Relaxed structures: Ti5Al11

In Ti5Al11, one Al atom in 22 (site 7 of 7) was replaced by Zn or Pb. All runs used one cell of 32 atoms, in which the atoms and the lattice relaxed.

Ti5Al11 (P4mm), relaxed in r2SCAN+SOC:
{"group": "P4mm", "cell": {"a": 3.906, "c": 16.431}, "sites": [["Al", "1a", 0, 0, 0.2585], ["Al", "1b", 0.5, 0.5, 0.0076], ["Al", "1b", 0.5, 0.5, 0.7577], ["Al", "2c", 0, 0.5, 0.132], ["Al", "2c", 0, 0.5, 0.385], ["Al", "2c", 0, 0.5, 0.6338], ["Al", "2c", 0, 0.5, 0.8818], ["Ti", "1a", 0, 0, 0.5162], ["Ti", "1a", 0, 0, 0.7603], ["Ti", "1a", 0, 0, 0.9998], ["Ti", "1b", 0.5, 0.5, 0.2621], ["Ti", "1b", 0.5, 0.5, 0.5038]]}

Ti5Al11 (P4mm), relaxed in HSE06:
{"group": "P4mm", "cell": {"a": 3.903, "c": 16.456}, "sites": [["Al", "1a", 0, 0, 0.2589], ["Al", "1b", 0.5, 0.5, 0.0074], ["Al", "1b", 0.5, 0.5, 0.7575], ["Al", "2c", 0, 0.5, 0.1322], ["Al", "2c", 0, 0.5, 0.3856], ["Al", "2c", 0, 0.5, 0.6329], ["Al", "2c", 0, 0.5, 0.882], ["Ti", "1a", 0, 0, 0.5164], ["Ti", "1a", 0, 0, 0.7602], ["Ti", "1a", 0, 0, 0.9995], ["Ti", "1b", 0.5, 0.5, 0.2625], ["Ti", "1b", 0.5, 0.5, 0.5036]]}

Zn substituting for Al (site 7 of 7) in Ti5Al11 (P4mm), 1 in 22, relaxed in r2SCAN:
32
Lattice="3.9092 3.9075 0 3.9092 -3.9075 0 0 3.9075 -16.3744" pbc="T T T"
Ti 0.028 3.908 -16.355
Ti 3.881 3.908 -16.355
Al 3.909 1.954 -14.451
Al 5.864 3.908 -14.455
Al 3.909 5.861 -14.451
Al 1.955 3.908 -14.446
Ti 3.912 0 -12.461
Ti 3.906 3.908 -12.461
Al 1.955 1.951 -12.41
Al 5.864 1.956 -12.41
Al 3.909 1.954 -10.379
Al 1.955 3.908 -10.378
Al 5.864 3.908 -10.377
Al 3.909 5.861 -10.379
Ti 3.912 0 -8.455
Ti 3.906 3.908 -8.455
Ti 1.955 1.951 -8.237
Ti 5.864 1.956 -8.237
Al 3.909 -1.954 -6.297
Al 1.955 0 -6.298
Al 5.864 0 -6.296
Al 3.909 1.954 -6.297
Ti 1.955 1.933 -4.301
Ti 5.864 1.975 -4.301
Al 3.93 0 -4.19
Al 3.889 3.908 -4.19
Al 3.909 -1.954 -2.159
Al 1.955 0 -2.158
Zn 5.864 0 -2.153
Al 3.909 1.954 -2.159
Al 5.864 1.929 -0.17
Al 1.955 1.979 -0.17

Zn substituting for Al (site 7 of 7) in Ti5Al11 (P4mm), 1 in 22, relaxed in PBEsol:
32
Lattice="3.8964 3.8948 0 3.8964 -3.8948 0 0 3.8948 -16.3298" pbc="T T T"
Ti 0.029 3.895 -16.31
Ti 3.867 3.895 -16.31
Al 3.896 1.947 -14.407
Al 1.948 3.895 -14.403
Al 5.845 3.895 -14.411
Al 3.896 5.842 -14.407
Ti 3.9 0 -12.419
Al 1.948 1.945 -12.371
Al 5.845 1.95 -12.371
Ti 3.893 3.895 -12.419
Al 3.896 1.947 -10.34
Al 1.948 3.895 -10.34
Al 5.845 3.895 -10.339
Al 3.896 5.842 -10.34
Ti 3.9 0 -8.431
Ti 3.893 3.895 -8.431
Ti 1.948 1.944 -8.214
Ti 5.845 1.95 -8.214
Al 3.896 -1.947 -6.289
Al 1.948 0 -6.29
Al 5.845 0 -6.288
Al 3.896 1.947 -6.289
Ti 1.948 1.925 -4.298
Ti 5.845 1.97 -4.298
Al 3.92 0 -4.184
Al 3.873 3.895 -4.184
Al 3.896 -1.947 -2.158
Al 1.948 0 -2.156
Zn 5.845 0 -2.152
Al 3.896 1.947 -2.158
Al 5.845 1.92 -0.169
Al 1.948 1.975 -0.169

Zn substituting for Al (site 7 of 7) in Ti5Al11 (P4mm), 1 in 22, relaxed in r2SCAN+SOC:
32
Lattice="3.9085 3.9068 0 3.9085 -3.9068 0 0 3.9068 -16.38" pbc="T T T"
Ti 0.028 3.907 -16.361
Ti 3.881 3.907 -16.361
Al 3.909 1.953 -14.455
Al 1.954 3.907 -14.45
Al 5.863 3.907 -14.459
Al 3.909 5.86 -14.455
Ti 3.911 0 -12.464
Ti 3.906 3.907 -12.464
Al 1.954 1.951 -12.415
Al 5.863 1.956 -12.415
Al 3.909 1.953 -10.383
Al 1.954 3.907 -10.382
Al 5.863 3.907 -10.381
Al 3.909 5.86 -10.383
Ti 3.912 0 -8.458
Ti 3.905 3.907 -8.458
Ti 1.954 1.951 -8.241
Ti 5.863 1.956 -8.241
Al 3.909 -1.953 -6.299
Al 1.954 0 -6.3
Al 5.863 0 -6.298
Al 3.909 1.953 -6.299
Ti 1.954 1.932 -4.303
Ti 5.863 1.974 -4.303
Al 3.929 0 -4.192
Al 3.888 3.907 -4.192
Al 3.909 -1.953 -2.16
Al 1.954 0 -2.159
Zn 5.863 0 -2.154
Al 3.909 1.953 -2.16
Al 5.863 1.928 -0.169
Al 1.954 1.979 -0.169

Zn substituting for Al (site 7 of 7) in Ti5Al11 (P4mm), 1 in 22, relaxed in HSE06:
32
Lattice="3.9091 3.9075 0 3.9091 -3.9075 0 0 3.9075 -16.3899" pbc="T T T"
Ti 0.029 3.908 -16.351
Ti 3.88 3.908 -16.351
Al 3.909 1.954 -14.463
Al 1.955 3.908 -14.457
Al 5.864 3.908 -14.467
Al 3.909 5.861 -14.463
Ti 3.912 0 -12.472
Ti 3.907 3.908 -12.472
Al 1.955 1.951 -12.417
Al 5.864 1.956 -12.417
Al 3.909 1.954 -10.377
Al 1.955 3.908 -10.376
Al 5.864 3.908 -10.375
Al 3.909 5.861 -10.377
Ti 3.912 0 -8.474
Ti 3.907 3.908 -8.474
Ti 1.955 1.951 -8.247
Ti 5.864 1.956 -8.247
Al 3.909 -1.954 -6.314
Al 1.955 0 -6.316
Al 5.864 0 -6.313
Al 3.909 1.954 -6.314
Ti 1.955 1.932 -4.316
Ti 5.864 1.976 -4.316
Al 3.929 0 -4.204
Al 3.889 3.908 -4.204
Al 3.909 -1.954 -2.161
Al 1.955 0 -2.16
Zn 5.864 0 -2.154
Al 3.909 1.954 -2.161
Al 5.864 1.93 -0.165
Al 1.955 1.978 -0.165

Pb substituting for Al (site 7 of 7) in Ti5Al11 (P4mm), 1 in 22, relaxed in r2SCAN:
32
Lattice="3.9293 3.9305 0 3.9293 -3.9305 0 0 3.9305 -16.5849" pbc="T T T"
Al 1.965 2.019 -16.565
Al 1.965 5.842 -16.565
Ti 0.008 3.931 -16.547
Ti 3.921 3.931 -16.547
Al 3.929 1.965 -14.572
Al 1.965 3.931 -14.56
Al 5.894 3.931 -14.586
Al 3.929 5.896 -14.572
Ti 3.927 0 -12.578
Ti 3.932 3.931 -12.578
Al 1.965 1.964 -12.539
Al 5.894 1.966 -12.539
Al 3.929 1.965 -10.507
Al 1.965 3.931 -10.507
Al 5.894 3.931 -10.507
Al 3.929 5.896 -10.507
Ti 3.93 0 -8.577
Ti 3.929 3.931 -8.577
Ti 1.965 1.97 -8.383
Ti 5.894 1.961 -8.383
Al 1.965 0 -6.451
Al 3.929 -1.965 -6.439
Al 5.894 0 -6.425
Al 3.929 1.965 -6.439
Al 3.877 0 -4.435
Ti 1.965 1.955 -4.394
Ti 5.894 1.976 -4.394
Al 3.981 3.931 -4.435
Al 3.929 -1.965 -2.193
Al 1.965 0 -2.194
Pb 5.894 0 -2.193
Al 3.929 1.965 -2.193

Pb substituting for Al (site 7 of 7) in Ti5Al11 (P4mm), 1 in 22, relaxed in PBEsol:
32
Lattice="3.9184 3.9195 0 3.9184 -3.9195 0 0 3.9195 -16.5179" pbc="T T T"
Al 1.959 2.013 -16.505
Ti 0.009 3.919 -16.479
Ti 3.91 3.919 -16.479
Al 1.959 5.826 -16.505
Al 3.918 1.96 -14.512
Al 1.959 3.919 -14.499
Al 5.878 3.919 -14.526
Al 3.918 5.879 -14.512
Ti 3.916 0 -12.52
Al 1.959 1.958 -12.483
Al 5.878 1.961 -12.483
Ti 3.921 3.919 -12.52
Al 3.918 1.96 -10.454
Al 1.959 3.919 -10.455
Al 5.878 3.92 -10.454
Al 3.918 5.879 -10.454
Ti 3.919 0 -8.543
Ti 3.917 3.919 -8.543
Ti 1.959 1.964 -8.347
Ti 5.878 1.955 -8.347
Al 3.918 -1.96 -6.422
Al 1.959 0 -6.434
Al 5.878 0 -6.408
Al 3.918 1.96 -6.422
Al 3.867 0 -4.416
Ti 1.959 1.95 -4.385
Ti 5.878 1.97 -4.385
Al 3.97 3.919 -4.416
Al 3.918 -1.96 -2.188
Al 1.959 0 -2.189
Pb 5.878 0 -2.188
Al 3.918 1.96 -2.188

Pb substituting for Al (site 7 of 7) in Ti5Al11 (P4mm), 1 in 22, relaxed in r2SCAN+SOC:
32
Lattice="3.9275 3.9292 0 3.9275 -3.9292 0 0 3.9292 -16.5849" pbc="T T T"
Al 1.964 2.019 -16.566
Al 1.964 5.839 -16.566
Ti 3.935 0 -16.549
Ti 3.92 3.929 -16.549
Al 3.927 1.965 -14.573
Al 1.964 3.929 -14.561
Al 5.891 3.929 -14.587
Al 3.927 5.894 -14.573
Ti 3.925 0 -12.579
Ti 3.93 3.929 -12.579
Al 1.964 1.964 -12.539
Al 5.891 1.966 -12.539
Al 3.927 1.965 -10.507
Al 1.964 3.929 -10.507
Al 5.891 3.929 -10.507
Al 3.927 5.894 -10.507
Ti 3.928 0 -8.575
Ti 3.927 3.929 -8.575
Ti 1.964 1.969 -8.384
Ti 5.891 1.96 -8.384
Al 1.964 0 -6.451
Al 3.927 -1.965 -6.439
Al 5.891 0 -6.424
Al 3.927 1.965 -6.439
Al 3.875 0 -4.435
Ti 1.964 1.955 -4.39
Ti 5.891 1.974 -4.39
Al 3.98 3.929 -4.435
Al 3.927 -1.965 -2.192
Al 1.964 0 -2.193
Pb 5.891 0 -2.193
Al 3.927 1.965 -2.192

Pb substituting for Al (site 7 of 7) in Ti5Al11 (P4mm), 1 in 22, relaxed in HSE06:
32
Lattice="3.9238 3.9258 0 3.9238 -3.9258 0 0 3.9258 -16.6083" pbc="T T T"
Ti 3.931 0 -16.571
Al 1.962 2.016 -16.589
Ti 3.917 3.926 -16.571
Al 1.962 5.836 -16.589
Al 3.924 1.963 -14.595
Al 1.962 3.926 -14.583
Al 5.886 3.926 -14.608
Al 3.924 5.889 -14.595
Ti 3.921 0 -12.593
Al 1.962 1.962 -12.557
Al 5.886 1.964 -12.557
Ti 3.926 3.926 -12.593
Al 3.924 1.963 -10.508
Al 1.962 3.926 -10.508
Al 5.886 3.926 -10.508
Al 3.924 5.889 -10.508
Ti 3.924 0 -8.592
Ti 3.924 3.926 -8.592
Ti 1.962 1.967 -8.389
Ti 5.886 1.959 -8.389
Al 3.924 -1.963 -6.457
Al 1.962 0 -6.469
Al 3.924 1.963 -6.457
Al 5.886 0 -6.444
Al 3.872 0 -4.439
Ti 1.962 1.954 -4.405
Ti 5.886 1.972 -4.405
Al 3.976 3.926 -4.439
Al 3.924 -1.963 -2.2
Al 1.962 0 -2.201
Pb 5.886 0 -2.198
Al 3.924 1.963 -2.2
